Relaxed structures: AlB4Sb5

In AlB4Sb5, every Sb atom was replaced by P or As. Each began in the structure of AlB4Sb5, and the atoms and the lattice relaxed within its symmetry.

AlB4Sb5 (R3m), relaxed in r2SCAN (our DFT code):
{"group": "R3m", "cell": {"a": 3.815, "c": 47.86}, "sites": [["Al", "3a", 0, 0, 0.6012], ["B", "3a", 0, 0, 0.0059], ["B", "3a", 0, 0, 0.1944], ["B", "3a", 0, 0, 0.4021], ["B", "3a", 0, 0, 0.7983], ["Sb", "3a", 0, 0, 0.0535], ["Sb", "3a", 0, 0, 0.2421], ["Sb", "3a", 0, 0, 0.4497], ["Sb", "3a", 0, 0, 0.657], ["Sb", "3a", 0, 0, 0.8459]]}

AlB4Sb5 (R3m), relaxed in PBEsol (our DFT code):
{"group": "R3m", "cell": {"a": 3.774, "c": 47.893}, "sites": [["Al", "3a", 0, 0, 0.6019], ["B", "3a", 0, 0, 0.0063], ["B", "3a", 0, 0, 0.1939], ["B", "3a", 0, 0, 0.4022], ["B", "3a", 0, 0, 0.7981], ["Sb", "3a", 0, 0, 0.0537], ["Sb", "3a", 0, 0, 0.2412], ["Sb", "3a", 0, 0, 0.4495], ["Sb", "3a", 0, 0, 0.6575], ["Sb", "3a", 0, 0, 0.8454]]}

AlB4Sb5 (R3m), relaxed in TM (VASP):
{"group": "R3m", "cell": {"a": 3.762, "c": 47.839}, "sites": [["Al", "3a", 0, 0, 0.6021], ["B", "3a", 0, 0, 0.0065], ["B", "3a", 0, 0, 0.1937], ["B", "3a", 0, 0, 0.4022], ["B", "3a", 0, 0, 0.7981], ["Sb", "3a", 0, 0, 0.0538], ["Sb", "3a", 0, 0, 0.2411], ["Sb", "3a", 0, 0, 0.4495], ["Sb", "3a", 0, 0, 0.6577], ["Sb", "3a", 0, 0, 0.8453]]}

AlB4Sb5 (R3m), relaxed in HISS (our DFT code):
{"group": "R3m", "cell": {"a": 3.787, "c": 47.423}, "sites": [["Al", "3a", 0, 0, 0.6009], ["B", "3a", 0, 0, 0.0059], ["B", "3a", 0, 0, 0.1944], ["B", "3a", 0, 0, 0.4021], ["B", "3a", 0, 0, 0.7983], ["Sb", "3a", 0, 0, 0.0535], ["Sb", "3a", 0, 0, 0.2421], ["Sb", "3a", 0, 0, 0.4497], ["Sb", "3a", 0, 0, 0.657], ["Sb", "3a", 0, 0, 0.846]]}

AlB4Sb5 (R3m), relaxed in HSE06 (our DFT code):
{"group": "R3m", "cell": {"a": 3.799, "c": 47.657}, "sites": [["Al", "3a", 0, 0, 0.3989], ["B", "3a", 0, 0, 0.2017], ["B", "3a", 0, 0, 0.5979], ["B", "3a", 0, 0, 0.8057], ["B", "3a", 0, 0, 0.9941], ["Sb", "3a", 0, 0, 0.1541], ["Sb", "3a", 0, 0, 0.3429], ["Sb", "3a", 0, 0, 0.5503], ["Sb", "3a", 0, 0, 0.758], ["Sb", "3a", 0, 0, 0.9465]]}

AlB4Sb5 (R3m), relaxed in LDA (SIESTA):
{"group": "R3m", "cell": {"a": 3.779, "c": 47.709}, "sites": [["Al", "3a", 0, 0, 0.3983], ["B", "3a", 0, 0, 0.2018], ["B", "3a", 0, 0, 0.5979], ["B", "3a", 0, 0, 0.8058], ["B", "3a", 0, 0, 0.994], ["Sb", "3a", 0, 0, 0.1543], ["Sb", "3a", 0, 0, 0.3428], ["Sb", "3a", 0, 0, 0.5504], ["Sb", "3a", 0, 0, 0.7583], ["Sb", "3a", 0, 0, 0.9464]]}

AlB4P5 (R3m), relaxed in TM (VASP):
{"group": "R3m", "cell": {"a": 3.275, "c": 41.724}, "sites": [["Al", "3a", 0, 0, 0.6018], ["B", "3a", 0, 0, 0.0072], ["B", "3a", 0, 0, 0.1932], ["B", "3a", 0, 0, 0.4026], ["B", "3a", 0, 0, 0.798], ["P", "3a", 0, 0, 0.0541], ["P", "3a", 0, 0, 0.2401], ["P", "3a", 0, 0, 0.4495], ["P", "3a", 0, 0, 0.6585], ["P", "3a", 0, 0, 0.8449]]}

AlB4P5 (R3m), relaxed in HISS (our DFT code):
{"group": "R3m", "cell": {"a": 3.3, "c": 41.437}, "sites": [["Al", "3a", 0, 0, 0.6008], ["B", "3a", 0, 0, 0.0067], ["B", "3a", 0, 0, 0.1938], ["B", "3a", 0, 0, 0.4024], ["B", "3a", 0, 0, 0.7982], ["P", "3a", 0, 0, 0.0539], ["P", "3a", 0, 0, 0.2411], ["P", "3a", 0, 0, 0.4496], ["P", "3a", 0, 0, 0.6581], ["P", "3a", 0, 0, 0.8455]]}

AlB4P5 (R3m), relaxed in HSE06 (our DFT code):
{"group": "R3m", "cell": {"a": 3.309, "c": 41.587}, "sites": [["Al", "3a", 0, 0, 0.6009], ["B", "3a", 0, 0, 0.0067], ["B", "3a", 0, 0, 0.1937], ["B", "3a", 0, 0, 0.4024], ["B", "3a", 0, 0, 0.7982], ["P", "3a", 0, 0, 0.0539], ["P", "3a", 0, 0, 0.241], ["P", "3a", 0, 0, 0.4496], ["P", "3a", 0, 0, 0.6581], ["P", "3a", 0, 0, 0.8454]]}

AlB4As5 (R3m), relaxed in r2SCAN (our DFT code):
{"group": "R3m", "cell": {"a": 3.494, "c": 43.649}, "sites": [["Al", "3a", 0, 0, 0.3994], ["As", "3a", 0, 0, 0.154], ["As", "3a", 0, 0, 0.3429], ["As", "3a", 0, 0, 0.5503], ["As", "3a", 0, 0, 0.7581], ["As", "3a", 0, 0, 0.9465], ["B", "3a", 0, 0, 0.2016], ["B", "3a", 0, 0, 0.5978], ["B", "3a", 0, 0, 0.8055], ["B", "3a", 0, 0, 0.994]]}

AlB4As5 (R3m), relaxed in PBEsol (our DFT code):
{"group": "R3m", "cell": {"a": 3.465, "c": 43.727}, "sites": [["Al", "3a", 0, 0, 0.3988], ["As", "3a", 0, 0, 0.1545], ["As", "3a", 0, 0, 0.3423], ["As", "3a", 0, 0, 0.5504], ["As", "3a", 0, 0, 0.7588], ["As", "3a", 0, 0, 0.9462], ["B", "3a", 0, 0, 0.2018], ["B", "3a", 0, 0, 0.5977], ["B", "3a", 0, 0, 0.806], ["B", "3a", 0, 0, 0.9936]]}

AlB4As5 (R3m), relaxed in TM (VASP):
{"group": "R3m", "cell": {"a": 3.46, "c": 43.655}, "sites": [["Al", "3a", 0, 0, 0.6013], ["As", "3a", 0, 0, 0.0538], ["As", "3a", 0, 0, 0.2412], ["As", "3a", 0, 0, 0.4496], ["As", "3a", 0, 0, 0.6576], ["As", "3a", 0, 0, 0.8456], ["B", "3a", 0, 0, 0.0065], ["B", "3a", 0, 0, 0.1939], ["B", "3a", 0, 0, 0.4023], ["B", "3a", 0, 0, 0.7982]]}

AlB4As5 (R3m), relaxed in HISS (our DFT code):
{"group": "R3m", "cell": {"a": 3.468, "c": 43.398}, "sites": [["Al", "3a", 0, 0, 0.6006], ["As", "3a", 0, 0, 0.0536], ["As", "3a", 0, 0, 0.2418], ["As", "3a", 0, 0, 0.4497], ["As", "3a", 0, 0, 0.6573], ["As", "3a", 0, 0, 0.8459], ["B", "3a", 0, 0, 0.0061], ["B", "3a", 0, 0, 0.1943], ["B", "3a", 0, 0, 0.4022], ["B", "3a", 0, 0, 0.7984]]}

AlB4As5 (R3m), relaxed in HSE06 (our DFT code):
{"group": "R3m", "cell": {"a": 3.482, "c": 43.593}, "sites": [["Al", "3a", 0, 0, 0.6007], ["As", "3a", 0, 0, 0.0536], ["As", "3a", 0, 0, 0.2417], ["As", "3a", 0, 0, 0.4497], ["As", "3a", 0, 0, 0.6573], ["As", "3a", 0, 0, 0.8459], ["B", "3a", 0, 0, 0.0062], ["B", "3a", 0, 0, 0.1943], ["B", "3a", 0, 0, 0.4022], ["B", "3a", 0, 0, 0.7984]]}

AlB4As5 (R3m), relaxed in LDA (SIESTA):
{"group": "R3m", "cell": {"a": 3.478, "c": 43.535}, "sites": [["Al", "3a", 0, 0, 0.3992], ["As", "3a", 0, 0, 0.1541], ["As", "3a", 0, 0, 0.3428], ["As", "3a", 0, 0, 0.5503], ["As", "3a", 0, 0, 0.7582], ["As", "3a", 0, 0, 0.9464], ["B", "3a", 0, 0, 0.2016], ["B", "3a", 0, 0, 0.5978], ["B", "3a", 0, 0, 0.8056], ["B", "3a", 0, 0, 0.994]]}
